Computed properties of Ca3Ta2O8 (C2/m)

Ca3Ta2O8 was modelled from Ca3V2O8 (C2/m) by replacing V by Ta.

The geometry is from r2SCAN (our DFT code, 500 eV cutoff) under symmetry constraints. Single-point runs followed with the hybrid HSE06 (our DFT code). Values from PBEsol (our DFT code) follow a separate relaxation.

Computing times, on virtual CPUs of a shared AMD EPYC server
Method | k-points | One run
r2SCAN (our DFT code) | 5×5×4 | 57 s on 1 CPU
PBEsol (our DFT code) | 5×5×4 | 34 s on 1 CPU
r2SCAN+D3(BJ)-ATM (our DFT code) | 5×5×4 | 31 s on 1 CPU
TASK (VASP) | 5×5×4 | not given
HSE06 (our DFT code) | 3×3×2 | 39 s on 1 CPU
HISS+SOC (our DFT code) | 3×3×2 | 2.9 min on 2 CPUs
One run is the wall time to compute the 13-atom cell from scratch, at fixed geometry with those k-points, plus any analysis of its bands, orbitals and charges, which differs between methods.

A machine-learned potential finds that this structure, once disturbed, distorts and gains at least 61 meV per atom. Relaxed with PBEsol (VASP) in place of PBEsol (our DFT code), this cell has proportions that differ by 9%, so its geometry is uncertain.

The crystal is monoclinic, C2/m (No. 12), with a = 10.439 Å, b = 5.918 Å, c = 6.686 Å, β = 113.2°. Its sites are O 4i (0.2443, 0, 0.291), 4i (0.6813, 0, 0.102), 8j (0.0136, 0.230, 0.715); Ca 2a (0, 0, 0), 4i (0.1571, 0, 0.560); Ta 4i (0.3884, 0, 0.193).

Band gap (eV): r2SCAN gives 4.71, HSE06 gives 5.65, PBEsol gives 3.99
Formation energy (eV/atom): r2SCAN gives −3.195, PBEsol gives −2.992
Volume per atom (Å³): r2SCAN gives 14.60, PBEsol gives 14.40
Mean static permittivity: r2SCAN gives 16.0, PBEsol gives 16.3

In r2SCAN the gap is indirect; the valence edge is mainly O p. In VASP, PBEsol gives a band gap of 3.40 eV (while in our DFT code it gives 3.99 eV) and a volume per atom of 14.08 Å³ (while in our DFT code it gives 14.40 Å³).

At 0 K, r2SCAN finds no imaginary vibration at the zone centre, though PBEsol finds it unstable against strain.